Relaxed structures: MgZn4O5

In MgZn4O5, every O atom was replaced by S, Se or Te. Each began in the structure of MgZn4O5, and the atoms and the lattice relaxed within its symmetry.

MgZn4O5 (R-3m), relaxed in LDA (SIESTA):
{"group": "R-3m", "cell": {"a": 2.976, "c": 36.311}, "sites": [["Mg", "3b", 0, 0, 0.5], ["O", "3a", 0, 0, 0], ["O", "6c", 0, 0, 0.1991], ["O", "6c", 0, 0, 0.4003], ["Zn", "6c", 0, 0, 0.1004], ["Zn", "6c", 0, 0, 0.2999]]}

MgZn4S5 (R-3m), unstable to distortion according to a learned potential, relaxed in PBEsol (our DFT code):
{"group": "R-3m", "cell": {"a": 3.573, "c": 43.72}, "sites": [["Mg", "3b", 0, 0, 0.5], ["S", "3a", 0, 0, 0], ["S", "6c", 0, 0, 0.2018], ["S", "6c", 0, 0, 0.3993], ["Zn", "6c", 0, 0, 0.099], ["Zn", "6c", 0, 0, 0.3004]]}

MgZn4Se5 (R-3m), unstable to distortion according to a learned potential, relaxed in PBEsol (our DFT code):
{"group": "R-3m", "cell": {"a": 3.749, "c": 46.092}, "sites": [["Mg", "3b", 0, 0, 0.5], ["Se", "3a", 0, 0, 0], ["Se", "6c", 0, 0, 0.202], ["Se", "6c", 0, 0, 0.3993], ["Zn", "6c", 0, 0, 0.099], ["Zn", "6c", 0, 0, 0.3004]]}

MgZn4Se5 (R-3m), unstable to distortion according to a learned potential, relaxed in LDA (SIESTA):
{"group": "R-3m", "cell": {"a": 3.737, "c": 45.879}, "sites": [["Mg", "3b", 0, 0, 0.5], ["Se", "3a", 0, 0, 0], ["Se", "6c", 0, 0, 0.202], ["Se", "6c", 0, 0, 0.3992], ["Zn", "6c", 0, 0, 0.0988], ["Zn", "6c", 0, 0, 0.3004]]}

MgZn4Te5 (R-3m), unstable to distortion according to a learned potential, relaxed in PBEsol (our DFT code):
{"group": "R-3m", "cell": {"a": 4.019, "c": 49.955}, "sites": [["Mg", "3b", 0, 0, 0.5], ["Te", "3a", 0, 0, 0], ["Te", "6c", 0, 0, 0.2026], ["Te", "6c", 0, 0, 0.3988], ["Zn", "6c", 0, 0, 0.0985], ["Zn", "6c", 0, 0, 0.3005]]}
